Relaxed structures: BiFeO3

Films of BiFeO3 with (100) faces were cut to different thicknesses. Each has the bulk's composition, and bare surfaces. The in-plane lattice was held at the bulk's, and all atoms relaxed.

BiFeO3 (Pnma), spin-polarized, not the ground state, relaxed in HSE06:
{"group": "Pnma", "cell": {"a": 5.673, "b": 7.799, "c": 5.425}, "sites": [["Bi", "4c", 0.049, 0.25, 0.4913], ["Fe", "4a", 0, 0, 0], ["O", "4c", 0.0287, 0.75, 0.1008], ["O", "8d", 0.1965, 0.5475, 0.6912]]}

BiFeO3 (Pnma), spin-polarized, not the ground state, relaxed in r2SCAN+rVV10:
{"group": "Pnma", "cell": {"a": 5.661, "b": 7.799, "c": 5.426}, "sites": [["Bi", "4c", 0.0493, 0.25, 0.4911], ["Fe", "4a", 0, 0, 0], ["O", "4c", 0.0276, 0.75, 0.0998], ["O", "8d", 0.1967, 0.5473, 0.6913]]}

The (100) surface of BiFeO3 (Pnma), 5.5 Å film, spin-polarized, not the ground state, relaxed in HSE06:
20
Lattice="7.7984 0 0 0 5.4244 0 0 0 18.0536" pbc="T T F"
O 4.054 4.302 6.723
O 7.643 4.302 6.723
Bi 1.95 5.25 7.036
O 5.849 2.168 7.436
Bi 5.849 0.006 7.691
Fe 4.034 2.854 7.894
Fe 7.663 2.854 7.894
O 1.95 3.386 8.04
O 0.479 1 8.45
O 3.42 1 8.45
O 4.378 3.712 9.604
O 7.319 3.712 9.604
O 5.849 0.674 10.014
Fe 0.135 0.142 10.16
Fe 3.764 0.142 10.16
Bi 1.95 2.718 10.363
O 1.95 4.88 10.617
Bi 5.849 2.538 11.018
O 0.155 1.59 11.33
O 3.744 1.59 11.33

The (100) surface of BiFeO3 (Pnma), 5.5 Å film, spin-polarized, not the ground state, relaxed in PBEsol (doubtful):
20
Lattice="7.6394 0 0 0 5.3727 0 0 0 18.0536" pbc="T T F"
O 4.007 4.258 6.746
O 7.452 4.258 6.746
Bi 1.91 5.286 7.075
O 5.73 2.243 7.568
Fe 3.892 2.762 7.757
Fe 7.567 2.762 7.757
O 1.91 3.227 7.83
Bi 5.73 5.328 7.86
O 0.403 1.055 8.473
O 3.416 1.055 8.473
O 4.223 3.742 9.58
O 7.236 3.742 9.58
O 5.73 0.541 10.223
Bi 1.91 2.642 10.194
Fe 0.073 0.076 10.296
Fe 3.747 0.076 10.296
O 1.91 4.929 10.486
Bi 5.73 2.6 10.978
O 0.187 1.572 11.308
O 3.633 1.572 11.308

The (100) surface of BiFeO3 (Pnma), 5.5 Å film, spin-polarized, not the ground state, relaxed in r2SCAN:
20
Lattice="7.822 0 0 0 5.4418 0 0 0 18.0536" pbc="T T F"
O 4.078 4.322 6.726
O 7.655 4.322 6.726
Bi 1.955 5.284 7.043
O 5.866 2.173 7.445
Bi 5.866 5.437 7.708
Fe 4.049 2.86 7.882
Fe 7.684 2.86 7.882
O 1.955 3.387 8.016
O 0.488 1.003 8.461
O 3.423 1.003 8.461
O 4.399 3.723 9.593
O 7.334 3.723 9.593
O 5.866 0.667 10.038
Fe 0.138 0.139 10.171
Fe 3.773 0.139 10.171
Bi 1.955 2.716 10.345
O 1.955 4.894 10.608
Bi 5.866 2.563 11.011
O 0.167 1.601 11.328
O 3.744 1.601 11.328

The (100) surface of BiFeO3 (Pnma), 5.5 Å film, spin-polarized, not the ground state, relaxed in r2SCAN+rVV10:
20
Lattice="7.7986 0 0 0 5.4278 0 0 0 18.0536" pbc="T T F"
O 4.068 4.315 6.725
O 7.63 4.315 6.725
Bi 1.95 5.278 7.044
O 5.849 2.166 7.447
Bi 5.849 5.414 7.717
Fe 4.034 2.85 7.878
Fe 7.664 2.85 7.878
O 1.95 3.378 8.008
O 0.489 0.999 8.467
O 3.41 0.999 8.467
O 4.388 3.713 9.587
O 7.309 3.713 9.587
O 5.849 0.664 10.046
Fe 0.134 0.136 10.175
Fe 3.765 0.136 10.175
Bi 1.95 2.7 10.337
O 1.95 4.88 10.606
Bi 5.849 2.565 11.01
O 0.169 1.602 11.329
O 3.731 1.602 11.329

The (100) surface of BiFeO3 (Pnma), 8.3 Å film, spin-polarized, not the ground state, relaxed in HSE06:
30
Lattice="7.7984 0 0 0 5.4244 0 0 0 20.8204" pbc="T T F"
O 4.115 4.459 6.658
O 7.582 4.459 6.658
Bi 1.95 5.417 7.101
O 5.849 2.2 7.336
Bi 5.849 0.05 7.728
Fe 4.036 2.913 7.692
Fe 7.662 2.913 7.692
O 1.95 3.378 7.728
O 0.481 1.077 8.552
O 3.418 1.077 8.552
O 4.237 3.739 9.412
O 7.46 3.739 9.412
Bi 1.95 2.651 9.979
O 5.849 0.541 10.19
Fe 0 0 10.41
Fe 3.899 0 10.41
O 1.95 4.883 10.631
Bi 5.849 2.774 10.841
O 0.338 1.685 11.408
O 3.561 1.685 11.408
O 4.38 4.347 12.269
O 7.317 4.347 12.269
O 5.849 2.046 13.092
Fe 0.137 2.511 13.128
Fe 3.762 2.511 13.128
Bi 1.95 5.374 13.092
O 1.95 3.224 13.484
Bi 5.849 0.008 13.72
O 0.216 0.966 14.163
O 3.683 0.966 14.163

The (100) surface of BiFeO3 (Pnma), 8.3 Å film, spin-polarized, not the ground state, relaxed in PBEsol (doubtful):
30
Lattice="7.6394 0 0 0 5.3727 0 0 0 20.8204" pbc="T T F"
O 4.032 4.39 6.683
O 7.427 4.39 6.683
Bi 1.91 0.058 7.04
O 5.73 2.349 7.536
Fe 3.889 2.874 7.65
Fe 7.57 2.874 7.65
O 1.91 3.327 7.688
Bi 5.73 0.069 7.848
O 0.421 1.196 8.45
O 3.398 1.196 8.45
O 4.076 3.796 9.447
O 7.383 3.796 9.447
Bi 1.91 2.636 9.991
O 5.73 0.422 10.253
Fe 0 0 10.41
Fe 3.82 0 10.41
O 1.91 4.951 10.567
Bi 5.73 2.736 10.829
O 0.257 1.577 11.374
O 3.563 1.577 11.374
O 4.241 4.177 12.37
O 7.218 4.177 12.37
Bi 1.91 5.304 12.972
O 5.73 2.045 13.133
Fe 0.07 2.499 13.17
Fe 3.75 2.499 13.17
O 1.91 3.023 13.285
Bi 5.73 5.315 13.78
O 0.212 0.982 14.137
O 3.607 0.982 14.137

The (100) surface of BiFeO3 (Pnma), 8.3 Å film, spin-polarized, not the ground state, relaxed in r2SCAN:
30
Lattice="7.822 0 0 0 5.4418 0 0 0 20.8204" pbc="T T F"
O 4.129 4.47 6.66
O 7.604 4.47 6.66
Bi 1.955 5.441 7.103
O 5.866 2.208 7.344
Bi 5.866 0.048 7.74
Fe 4.047 2.916 7.688
Fe 7.686 2.916 7.688
O 1.955 3.383 7.725
O 0.483 1.076 8.562
O 3.428 1.076 8.562
O 4.254 3.75 9.41
O 7.479 3.75 9.41
Bi 1.955 2.655 9.981
O 5.866 0.543 10.188
Fe 0 0 10.41
Fe 3.911 0 10.41
O 1.955 4.899 10.632
Bi 5.866 2.787 10.839
O 0.343 1.691 11.411
O 3.568 1.691 11.411
O 4.394 4.366 12.259
O 7.339 4.366 12.259
O 5.866 2.059 13.095
Fe 0.136 2.526 13.133
Fe 3.775 2.526 13.133
Bi 1.955 5.394 13.081
O 1.955 3.234 13.476
Bi 5.866 0.001 13.717
O 0.218 0.972 14.161
O 3.693 0.972 14.161

The (100) surface of BiFeO3 (Pnma), 8.3 Å film, spin-polarized, not the ground state, relaxed in r2SCAN+rVV10:
30
Lattice="7.7986 0 0 0 5.4278 0 0 0 20.8204" pbc="T T F"
O 4.114 4.459 6.665
O 7.584 4.459 6.665
Bi 1.95 5.425 7.112
O 5.849 2.198 7.353
Fe 4.032 2.904 7.688
Fe 7.666 2.904 7.688
O 1.95 3.362 7.726
Bi 5.849 0.042 7.756
O 0.479 1.064 8.574
O 3.42 1.064 8.574
O 4.242 3.737 9.408
O 7.456 3.737 9.408
Bi 1.95 2.646 9.989
O 5.849 0.541 10.191
Fe 0 0 10.41
Fe 3.899 0 10.41
O 1.95 4.887 10.629
Bi 5.849 2.782 10.832
O 0.343 1.691 11.413
O 3.556 1.691 11.413
O 4.378 4.364 12.246
O 7.32 4.364 12.246
O 5.849 2.066 13.095
Fe 0.133 2.524 13.133
Fe 3.767 2.524 13.133
Bi 1.95 5.386 13.065
O 1.95 3.229 13.467
Bi 5.849 0.003 13.708
O 0.215 0.969 14.155
O 3.684 0.969 14.155

The (100) surface of BiFeO3 (Pnma), 11.1 Å film, spin-polarized, not the ground state, relaxed in HSE06:
40
Lattice="7.7984 0 0 0 5.4244 0 0 0 23.5871" pbc="T T F"
O 4.106 4.397 6.607
O 7.592 4.397 6.607
Bi 1.95 5.339 7.071
O 5.849 2.142 7.283
Bi 5.849 5.401 7.634
Fe 4.028 2.852 7.673
Fe 7.67 2.852 7.673
O 1.95 3.317 7.712
O 0.468 1.026 8.527
O 3.432 1.026 8.527
O 4.264 3.7 9.361
O 7.434 3.7 9.361
O 5.849 0.546 10.147
Bi 1.95 2.629 10.051
Fe 3.908 0.026 10.291
Fe 7.79 0.026 10.291
O 1.95 4.876 10.497
Bi 5.849 2.717 10.802
O 0.346 1.638 11.451
O 3.553 1.638 11.451
O 4.246 4.35 12.136
O 7.452 4.35 12.136
Bi 1.95 0.005 12.786
O 5.849 2.164 13.09
Fe 0.009 2.738 13.296
Fe 3.89 2.738 13.296
O 1.95 3.259 13.44
Bi 5.849 5.341 13.536
O 0.364 0.987 14.226
O 3.535 0.987 14.226
O 4.367 3.738 15.061
O 7.331 3.738 15.061
Fe 0.129 0.14 15.914
Fe 3.77 0.14 15.914
O 5.849 0.605 15.875
Bi 1.95 2.689 15.954
O 1.95 4.854 16.304
Bi 5.849 2.627 16.517
O 0.206 1.685 16.98
O 3.693 1.685 16.98

The (100) surface of BiFeO3 (Pnma), 11.1 Å film, spin-polarized, not the ground state, relaxed in PBEsol (doubtful):
40
Lattice="7.6394 0 0 0 5.3727 0 0 0 23.5871" pbc="T T F"
O 4.032 4.338 6.649
O 7.427 4.338 6.649
Bi 1.91 0.004 7.041
O 5.73 2.269 7.479
Fe 3.893 2.815 7.616
Fe 7.566 2.815 7.616
O 1.91 3.262 7.662
Bi 5.73 5.366 7.809
O 0.419 1.143 8.453
O 3.401 1.143 8.453
O 4.094 3.737 9.397
O 7.365 3.737 9.397
Bi 1.91 2.566 9.96
O 5.73 0.384 10.25
Fe 3.827 5.309 10.39
Fe 7.632 5.309 10.39
O 1.91 4.912 10.468
Bi 5.73 2.661 10.78
O 0.283 1.494 11.417
O 3.537 1.494 11.417
O 4.102 4.18 12.17
O 7.357 4.18 12.17
Bi 1.91 5.348 12.808
O 5.73 2.226 13.119
Fe 0.008 2.623 13.197
Fe 3.812 2.623 13.197
O 1.91 3.071 13.337
Bi 5.73 5.253 13.627
O 0.275 1.05 14.19
O 3.545 1.05 14.19
O 4.239 3.829 15.134
O 7.22 3.829 15.134
Bi 1.91 2.68 15.778
O 5.73 0.576 15.925
Fe 0.073 0.129 15.971
Fe 3.747 0.129 15.971
O 1.91 4.955 16.108
Bi 5.73 2.691 16.546
O 0.213 1.652 16.938
O 3.607 1.652 16.938

The (100) surface of BiFeO3 (Pnma), 11.1 Å film, spin-polarized, not the ground state, relaxed in r2SCAN:
40
Lattice="7.822 0 0 0 5.4418 0 0 0 23.5871" pbc="T T F"
O 4.12 4.411 6.608
O 7.613 4.411 6.608
Bi 1.955 5.368 7.072
O 5.866 2.153 7.292
Bi 5.866 5.423 7.649
Fe 4.04 2.861 7.662
Fe 7.693 2.861 7.662
O 1.955 3.326 7.712
O 0.47 1.024 8.529
O 3.441 1.024 8.529
O 4.28 3.708 9.36
O 7.453 3.708 9.36
Bi 1.955 2.64 10.047
O 5.866 0.545 10.14
Fe 3.916 0.028 10.293
Fe 7.817 0.028 10.293
O 1.955 4.887 10.493
Bi 5.866 2.731 10.792
O 0.353 1.64 11.456
O 3.558 1.64 11.456
O 4.264 4.361 12.131
O 7.469 4.361 12.131
Bi 1.955 0.01 12.795
O 5.866 2.166 13.094
Fe 0.005 2.749 13.294
Fe 3.906 2.749 13.294
O 1.955 3.266 13.447
Bi 5.866 5.361 13.54
O 0.369 0.987 14.227
O 3.542 0.987 14.227
O 4.381 3.744 15.058
O 7.352 3.744 15.058
Fe 0.129 0.14 15.925
Fe 3.782 0.14 15.925
O 5.866 0.605 15.875
Bi 1.955 2.702 15.938
O 1.955 4.874 16.295
Bi 5.866 2.647 16.515
O 0.209 1.69 16.979
O 3.702 1.69 16.979

The (100) surface of BiFeO3 (Pnma), 11.1 Å film, spin-polarized, not the ground state, relaxed in r2SCAN+rVV10:
40
Lattice="7.7986 0 0 0 5.4278 0 0 0 23.5871" pbc="T T F"
O 4.106 4.402 6.62
O 7.592 4.402 6.62
Bi 1.95 5.358 7.086
O 5.849 2.146 7.307
Fe 4.024 2.849 7.67
Fe 7.673 2.849 7.67
O 1.95 3.313 7.723
Bi 5.849 5.404 7.671
O 0.467 1.022 8.543
O 3.432 1.022 8.543
O 4.265 3.697 9.365
O 7.433 3.697 9.365
Bi 1.95 2.635 10.055
O 5.849 0.541 10.152
Fe 3.904 0.029 10.302
Fe 7.794 0.029 10.302
O 1.95 4.88 10.492
Bi 5.849 2.731 10.792
O 0.351 1.637 11.465
O 3.548 1.637 11.465
O 4.251 4.351 12.122
O 7.447 4.351 12.122
Bi 1.95 0.017 12.795
O 5.849 2.166 13.095
Fe 0.004 2.743 13.286
Fe 3.895 2.743 13.286
O 1.95 3.255 13.435
Bi 5.849 5.349 13.532
O 0.366 0.983 14.222
O 3.534 0.983 14.222
O 4.366 3.736 15.044
O 7.332 3.736 15.044
Fe 0.125 0.135 15.918
Fe 3.774 0.135 15.918
O 5.849 0.599 15.864
Bi 1.95 2.69 15.916
O 1.95 4.86 16.281
Bi 5.849 2.644 16.501
O 0.207 1.688 16.967
O 3.693 1.688 16.967
